Relaxed structures: Ba2MgBi2

A uniaxial stress strained Ba2MgBi2 along [010]. Positive strain is tensile. Indices refer to the conventional cell of the ordered crystal (Cmc21). The atoms and the rest of the lattice relaxed, so that the only stress is the imposed one.

Ba2MgBi2 (Cmc21), relaxed in PBEsol (VASP):
{"group": "Cmc2_1", "cell": {"a": 4.965, "b": 18.459, "c": 8.485}, "sites": [["Ba", "4a", 0, 0.0323, 0.5003], ["Ba", "4a", 0, 0.2054, 0.8289], ["Bi", "4a", 0, 0.1694, 0.2299], ["Bi", "4a", 0, 0.4364, 0.2929], ["Mg", "4a", 0, 0.4079, 0.6495]]}

Ba2MgBi2 (Cmc21), -0.8% uniaxial strain along [010], relaxed in r2SCAN (VASP):
{"group": "Cmc2_1", "cell": {"a": 5.013, "b": 18.581, "c": 8.667}, "sites": [["Ba", "4a", 0, 0.0334, 0.5011], ["Ba", "4a", 0, 0.2055, 0.8308], ["Bi", "4a", 0, 0.1681, 0.226], ["Bi", "4a", 0, 0.4374, 0.2953], ["Mg", "4a", 0, 0.4082, 0.6482]]}

Ba2MgBi2 (Cmc21), -0.8% uniaxial strain along [010], relaxed in PBEsol (VASP):
{"group": "Cmc2_1", "cell": {"a": 4.972, "b": 18.311, "c": 8.516}, "sites": [["Ba", "4a", 0, 0.0326, 0.5006], ["Ba", "4a", 0, 0.2057, 0.8303], ["Bi", "4a", 0, 0.1695, 0.2286], ["Bi", "4a", 0, 0.4363, 0.293], ["Mg", "4a", 0, 0.408, 0.6491]]}

Ba2MgBi2 (Cmc21), -1.6% uniaxial strain along [010], relaxed in r2SCAN (VASP):
{"group": "Cmc2_1", "cell": {"a": 5.019, "b": 18.431, "c": 8.699}, "sites": [["Ba", "4a", 0, 0.0338, 0.5013], ["Ba", "4a", 0, 0.2059, 0.832], ["Bi", "4a", 0, 0.1682, 0.2246], ["Bi", "4a", 0, 0.4374, 0.2954], ["Mg", "4a", 0, 0.4084, 0.6481]]}

Ba2MgBi2 (Cmc21), -1.6% uniaxial strain along [010], relaxed in PBEsol (VASP):
{"group": "Cmc2_1", "cell": {"a": 4.979, "b": 18.164, "c": 8.55}, "sites": [["Ba", "4a", 0, 0.0329, 0.5008], ["Ba", "4a", 0, 0.2061, 0.8317], ["Bi", "4a", 0, 0.1695, 0.2272], ["Bi", "4a", 0, 0.4361, 0.2932], ["Mg", "4a", 0, 0.4081, 0.6486]]}

Ba2MgBi2 (Cmc21), -2.4% uniaxial strain along [010], relaxed in r2SCAN (VASP):
{"group": "Cmc2_1", "cell": {"a": 5.026, "b": 18.281, "c": 8.732}, "sites": [["Ba", "4a", 0, 0.0342, 0.5015], ["Ba", "4a", 0, 0.2062, 0.8333], ["Bi", "4a", 0, 0.1683, 0.2233], ["Bi", "4a", 0, 0.4373, 0.2956], ["Mg", "4a", 0, 0.4086, 0.6478]]}

Ba2MgBi2 (Cmc21), -2.4% uniaxial strain along [010], relaxed in PBEsol (VASP):
{"group": "Cmc2_1", "cell": {"a": 4.985, "b": 18.016, "c": 8.586}, "sites": [["Ba", "4a", 0, 0.0334, 0.5011], ["Ba", "4a", 0, 0.2064, 0.8332], ["Bi", "4a", 0, 0.1696, 0.2257], ["Bi", "4a", 0, 0.436, 0.2935], ["Mg", "4a", 0, 0.4082, 0.648]]}

Ba2MgBi2 (Cmc21), -2.4% uniaxial strain along [010], other dimensions held, relaxed in r2SCAN (VASP):
{"group": "Cmc2_1", "cell": {"a": 5.006, "b": 18.281, "c": 8.635}, "sites": [["Ba", "4a", 0, 0.0337, 0.5019], ["Ba", "4a", 0, 0.206, 0.8311], ["Bi", "4a", 0, 0.1685, 0.225], ["Bi", "4a", 0, 0.4371, 0.2952], ["Mg", "4a", 0, 0.4083, 0.6482]]}

Ba2MgBi2 (Cmc21), -2.4% uniaxial strain along [010], other dimensions held, relaxed in PBEsol (VASP):
{"group": "Cmc2_1", "cell": {"a": 4.964, "b": 18.016, "c": 8.485}, "sites": [["Ba", "4a", 0, 0.0328, 0.5013], ["Ba", "4a", 0, 0.2061, 0.8307], ["Bi", "4a", 0, 0.1699, 0.2276], ["Bi", "4a", 0, 0.4358, 0.2928], ["Mg", "4a", 0, 0.408, 0.649]]}
